Triclinic C2FNO from first principles

This crystal was derived from C2BrNO (P-1) by replacing Br by F.

Structure relaxed by HSE06+D3 in the program VASP. Relaxed separately: r2SCAN+D3(BJ) (our DFT code).

Computing times, on virtual CPUs of a shared AMD EPYC server
Method | k-points | One run
HSE06+D3 (VASP) | 3×2×2 | not given
r2SCAN+D3(BJ) (our DFT code) | 7×4×4 | 51 s on 1 CPU
r2SCAN+D3(BJ)-ATM (our DFT code) | 7×4×4 | 23 s on 1 CPU
TASK (VASP) | 7×4×4 | not given
DD-RSH-CAM (VASP) | 4×2×2 | not given
HSE06+BSE (VASP) | 7×4×4 | not given
One run is the wall time to compute the 10-atom cell from scratch, at fixed geometry with those k-points, plus any analysis of its bands, orbitals and charges, which differs between methods. One run of DD-RSH-CAM (VASP) leaves out the run for its permittivity. Semilocal runs correct the energies, forces and stresses of HSE06+D3 (VASP) for a coarse k-mesh, and a single run's time leaves them out. The time of a method with +BSE in its name includes its semilocal bands and screening, but not the run whose gap it borrows.

An atom moved by 1.6 Å as the cell relaxed, so its bonds may not be those that it was built with. The cell's proportions changed by 72% as it relaxed. The formation energy's elemental references include diamond-cubic C. HSE06+D3 (VASP): In tests on layered crystals, this functional mostly had a layer's own lattice within 1%, but put the layers 2 to 3% too far apart. The HSE06+D3 k-mesh is coarse, which can put its gap about 0.1 eV off.

Band gap (eV): HSE06+D3 gives 6.06, r2SCAN+D3(BJ) gives 4.51
Formation energy (eV/atom): r2SCAN+D3(BJ) gives −0.486
Volume per atom (Å³): HSE06+D3 gives 15.78, r2SCAN+D3(BJ) gives 14.61

In HSE06+D3 the gap is indirect; the conduction edge is mainly C p, O p and N p. The hybrid DD-RSH-CAM in the program VASP disagrees on the band gap, giving 10.12 eV. Local-orbital LDA in the program CP2K has no result, as its relaxation didn't settle in 14 steps. The machine-learned potential SevenNet-0+D3(BJ) has no result, as it relaxes the crystal to another structure. Excitons were added by the Bethe-Salpeter equation (HSE06+BSE, in VASP), on r2SCAN bands moved rigidly to the gap of HSE06+D3. In tests, such excitons' binding energies lay 10 to 90% above those of published calculations. The ions are held still. In a polar crystal their screening weakens the real binding, at times severalfold if it is well under 1 eV. HSE06's gap is often 1 to 3 eV too narrow in a wide-gap crystal, and about 1 eV in a thin film, which puts the excitons too low by as much, and an index up to 15% too high. In HSE06+BSE, the lowest direct exciton's binding energy is 5.18 eV and the lowest bright exciton's energy is 3.21 eV. The binding energy counts from the smallest direct gap, and that exciton is dark or weak.

At 0 K, HSE06+D3 finds it unstable, with imaginary vibration at the zone centre (down to 25i cm⁻¹), though rVV10 in our DFT code finds no imaginary vibration at the zone centre.

{"space_group": "P-1 (No. 2)", "abc_angstrom": [4.204, 5.885, 6.783], "angles": [85.39, 77, 74.9], "sites": [["C", "2i", 0.4559, 0.2504, 0.7926], ["C", "2i", 0.2474, 0.4717, 0.7317], ["N", "2i", 0.0889, 0.649, 0.6824], ["O", "2i", 0.3519, 0.7683, 0.1], ["F", "2i", 0.4038, 0.0711, 0.7099]]}